Relaxed structures: CdHg2ZnTe4

One point defect at a time was put into CdHg2ZnTe4: Cd vacancy; Te vacancy (next to 2 Cd and 2 Hg); Te vacancy (next to 2 Hg and 2 Zn). The perfect cell has 32 atoms. Its lattice was held, and the atoms relaxed.

A neutral Cd vacancy in CdHg2ZnTe4 (P-4m2), 32-atom cell, relaxed in r2SCAN:
{"group": "I-4m2", "cell": {"a": 9.109, "c": 25.899}, "sites": [["Cd", "2c", 0, 0.5, 0.25], ["Cd", "4e", 0, 0, 0.2535], ["Hg", "16j", 0.2349, 0.2491, 0.624], ["Te", "8i", 0, 0.248, 0.185], ["Te", "8i", 0, 0.2485, 0.4435], ["Te", "8i", 0, 0.2507, 0.9444], ["Te", "8i", 0, 0.2718, 0.6924], ["Zn", "2a", 0, 0, 0], ["Zn", "2b", 0, 0, 0.5], ["Zn", "4f", 0, 0.5, 0.0003]]}

A neutral Cd vacancy in CdHg2ZnTe4 (P-4m2), 32-atom cell, relaxed in PBEsol:
{"group": "I-4m2", "cell": {"a": 9.028, "c": 25.671}, "sites": [["Cd", "2c", 0, 0.5, 0.25], ["Cd", "4e", 0, 0, 0.2544], ["Hg", "16j", 0.2348, 0.2504, 0.6246], ["Te", "8i", 0, 0.2472, 0.1853], ["Te", "8i", 0, 0.2478, 0.4426], ["Te", "8i", 0, 0.2513, 0.9443], ["Te", "8i", 0, 0.2761, 0.6939], ["Zn", "2a", 0, 0, 0], ["Zn", "2b", 0, 0, 0.5], ["Zn", "4f", 0, 0.5, 0.0012]]}

A neutral Te vacancy (next to 2 Cd and 2 Hg) in CdHg2ZnTe4 (P-4m2), 32-atom cell, relaxed in r2SCAN:
{"group": "Imm2", "cell": {"a": 9.109, "b": 9.109, "c": 25.899}, "sites": [["Cd", "4d", 0, 0.2694, 0.5085], ["Cd", "4d", 0, 0.297, 0.9914], ["Hg", "4c", 0.1545, 0, 0.1179], ["Hg", "4c", 0.2326, 0, 0.6368], ["Hg", "4c", 0.2403, 0, 0.8674], ["Hg", "4c", 0.2434, 0, 0.3721], ["Te", "2a", 0, 0, 0.3049], ["Te", "2a", 0, 0, 0.5642], ["Te", "2a", 0, 0, 0.7994], ["Te", "2b", 0, 0.5, 0.0713], ["Te", "2b", 0, 0.5, 0.3065], ["Te", "2b", 0, 0.5, 0.5783], ["Te", "2b", 0, 0.5, 0.8083], ["Te", "8e", 0.2429, 0.2556, 0.4372], ["Te", "8e", 0.2464, 0.238, 0.1932], ["Zn", "4d", 0, 0.2552, 0.2494], ["Zn", "4d", 0, 0.2616, 0.747]]}

A neutral Te vacancy (next to 2 Cd and 2 Hg) in CdHg2ZnTe4 (P-4m2), 32-atom cell, relaxed in PBEsol:
{"group": "Imm2", "cell": {"a": 9.028, "b": 9.028, "c": 25.671}, "sites": [["Cd", "4d", 0, 0.2706, 0.5089], ["Cd", "4d", 0, 0.2963, 0.9912], ["Hg", "4c", 0.1558, 0, 0.1186], ["Hg", "4c", 0.2345, 0, 0.6357], ["Hg", "4c", 0.2408, 0, 0.8677], ["Hg", "4c", 0.2437, 0, 0.3723], ["Te", "2a", 0, 0, 0.3049], ["Te", "2a", 0, 0, 0.564], ["Te", "2a", 0, 0, 0.7995], ["Te", "2b", 0, 0.5, 0.0713], ["Te", "2b", 0, 0.5, 0.3065], ["Te", "2b", 0, 0.5, 0.5798], ["Te", "2b", 0, 0.5, 0.8084], ["Te", "8e", 0.2417, 0.2556, 0.4372], ["Te", "8e", 0.2466, 0.2376, 0.1928], ["Zn", "4d", 0, 0.2549, 0.2493], ["Zn", "4d", 0, 0.2611, 0.747]]}

A neutral Te vacancy (next to 2 Hg and 2 Zn) in CdHg2ZnTe4 (P-4m2), 32-atom cell, relaxed in r2SCAN:
{"group": "Imm2", "cell": {"a": 9.109, "b": 9.109, "c": 25.899}, "sites": [["Cd", "4c", 0.2371, 0, 0.7535], ["Cd", "4c", 0.2428, 0, 0.2502], ["Hg", "4d", 0, 0.2561, 0.6185], ["Hg", "4d", 0, 0.2624, 0.1224], ["Hg", "4d", 0, 0.2675, 0.3708], ["Hg", "4d", 0, 0.3457, 0.8935], ["Te", "2a", 0, 0, 0.1824], ["Te", "2a", 0, 0, 0.4372], ["Te", "2a", 0, 0, 0.6823], ["Te", "2a", 0, 0, 0.9339], ["Te", "2b", 0, 0.5, 0.1916], ["Te", "2b", 0, 0.5, 0.444], ["Te", "2b", 0, 0.5, 0.6853], ["Te", "8e", 0.2352, 0.2543, 0.8166], ["Te", "8e", 0.2451, 0.2482, 0.0528], ["Zn", "4c", 0.1961, 0, 0.5093], ["Zn", "4c", 0.2362, 0, 0.9921]]}

A neutral Te vacancy (next to 2 Hg and 2 Zn) in CdHg2ZnTe4 (P-4m2), 32-atom cell, relaxed in PBEsol:
{"group": "Imm2", "cell": {"a": 9.028, "b": 9.028, "c": 25.671}, "sites": [["Cd", "4c", 0.2377, 0, 0.7535], ["Cd", "4c", 0.244, 0, 0.2504], ["Hg", "4d", 0, 0.2553, 0.6184], ["Hg", "4d", 0, 0.2611, 0.1226], ["Hg", "4d", 0, 0.2653, 0.3714], ["Hg", "4d", 0, 0.3442, 0.8928], ["Te", "2a", 0, 0, 0.1831], ["Te", "2a", 0, 0, 0.4367], ["Te", "2a", 0, 0, 0.6824], ["Te", "2a", 0, 0, 0.9325], ["Te", "2b", 0, 0.5, 0.1917], ["Te", "2b", 0, 0.5, 0.4439], ["Te", "2b", 0, 0.5, 0.6853], ["Te", "8e", 0.2345, 0.254, 0.8169], ["Te", "8e", 0.245, 0.2471, 0.053], ["Zn", "4c", 0.1984, 0, 0.5089], ["Zn", "4c", 0.2356, 0, 0.9919]]}
